Relaxed structures: BiSb3Se2Te4

Biaxial strain was applied to BiSb3Se2Te4 in the (0001) plane. Positive strain is tensile. Indices refer to the conventional cell of the ordered crystal (R3m). The atoms and the rest of the lattice relaxed, so that the only stress is the imposed one.

BiSb3Se2Te4 (R3m), +1% biaxial strain in the (0001) plane, relaxed in PBE+D3(BJ) (VASP):
{"group": "R3m", "cell": {"a": 4.26, "c": 58.001}, "sites": [["Bi", "3a", 0, 0, 0.1988], ["Sb", "3a", 0, 0, 0.2973], ["Sb", "3a", 0, 0, 0.6986], ["Sb", "3a", 0, 0, 0.8035], ["Se", "3a", 0, 0, 0.4998], ["Se", "3a", 0, 0, 0.6058], ["Te", "3a", 0, 0, 0.1071], ["Te", "3a", 0, 0, 0.395], ["Te", "3a", 0, 0, 0.8964], ["Te", "3a", 0, 0, 0.9976]]}

BiSb3Se2Te4 (R3m), +2% biaxial strain in the (0001) plane, relaxed in PBE+D3(BJ) (VASP):
{"group": "R3m", "cell": {"a": 4.302, "c": 57.363}, "sites": [["Bi", "3a", 0, 0, 0.8011], ["Sb", "3a", 0, 0, 0.1965], ["Sb", "3a", 0, 0, 0.3014], ["Sb", "3a", 0, 0, 0.7028], ["Se", "3a", 0, 0, 0.3943], ["Se", "3a", 0, 0, 0.5001], ["Te", "3a", 0, 0, 0.0024], ["Te", "3a", 0, 0, 0.1036], ["Te", "3a", 0, 0, 0.6049], ["Te", "3a", 0, 0, 0.8929]]}

BiSb3Se2Te4 (R3m), +3% biaxial strain in the (0001) plane, relaxed in PBE+D3(BJ) (VASP):
{"group": "R3m", "cell": {"a": 4.344, "c": 56.711}, "sites": [["Bi", "3a", 0, 0, 0.801], ["Sb", "3a", 0, 0, 0.1965], ["Sb", "3a", 0, 0, 0.3013], ["Sb", "3a", 0, 0, 0.703], ["Se", "3a", 0, 0, 0.3944], ["Se", "3a", 0, 0, 0.5001], ["Te", "3a", 0, 0, 0.0025], ["Te", "3a", 0, 0, 0.1035], ["Te", "3a", 0, 0, 0.6049], ["Te", "3a", 0, 0, 0.8929]]}

BiSb3Se2Te4 (R3m), +3% biaxial strain in the (0001) plane, other dimensions held, relaxed in PBE+D3(BJ) (VASP):
{"group": "R3m", "cell": {"a": 4.344, "c": 58.657}, "sites": [["Bi", "3a", 0, 0, 0.8017], ["Sb", "3a", 0, 0, 0.1961], ["Sb", "3a", 0, 0, 0.3018], ["Sb", "3a", 0, 0, 0.7022], ["Se", "3a", 0, 0, 0.3929], ["Se", "3a", 0, 0, 0.5002], ["Te", "3a", 0, 0, 0.0022], ["Te", "3a", 0, 0, 0.105], ["Te", "3a", 0, 0, 0.6061], ["Te", "3a", 0, 0, 0.8918]]}
